SrMgOTe (Cmcm)

This crystal was derived from SrZnOTe (Cmcm; itself made from BaZnOS by substitution) by replacing Zn by Mg.

VASP relaxed the cell in PBE, with PBE PAW potentials (O, Mg, Sr_sv, Te), a 520 eV cutoff, Gaussian smearing of 0.02 eV. A copy was also relaxed with the machine-learned potential SevenNet-l3i5.

Computing times, on virtual CPUs of a shared server
Method | k-points | One run
PBE (VASP) | 6×6×4 | 2.2 min on 1 CPU
SevenNet-l3i5 | n/a | under 1 s on 1 CPU
One run is the wall time to compute the 8-atom cell from scratch, at fixed geometry with those k-points, plus any analysis of its bands, orbitals and charges, which differs between methods.

A machine-learned potential finds that this structure, once disturbed, distorts and gains at least 128 meV per atom. Spin-orbit coupling is left out of the properties listed below, though the crystal holds Te.

Property | PBE | SevenNet-l3i5
Band gap (eV) | 1.68 | n/a
Formation energy (eV/atom) | −1.866 | −1.855
Volume per atom (Å³) | 23.47 | 23.55
Harmonic-mean electron mass (m_e) | 0.237 | n/a
Harmonic-mean hole mass (m_e) | 0.52 | n/a

In PBE the gap is direct; the valence edge is mainly Te p.

At 0 K, SevenNet-l3i5 finds it unstable, with imaginary vibration at the zone centre (down to 132i cm⁻¹).

The crystal is orthorhombic (Cmcm). Its primitive cell in POSCAR format:
SrMgOTe
1.0
2.189 -6.8847 0
2.189 6.8847 0
0 0 6.228
O Mg Sr Te
2 2 2 2
Direct
0.5 0.5 0
0.5 0.5 0.5
0.4167 0.5833 0.75
0.5833 0.4167 0.25
0.8986 0.1014 0.25
0.1014 0.8986 0.75
0.7972 0.2028 0.75
0.2028 0.7972 0.25

Sr has 4 O at 3.03 Å; Mg has 2 O at 1.93 and 2 Te at 2.74 Å.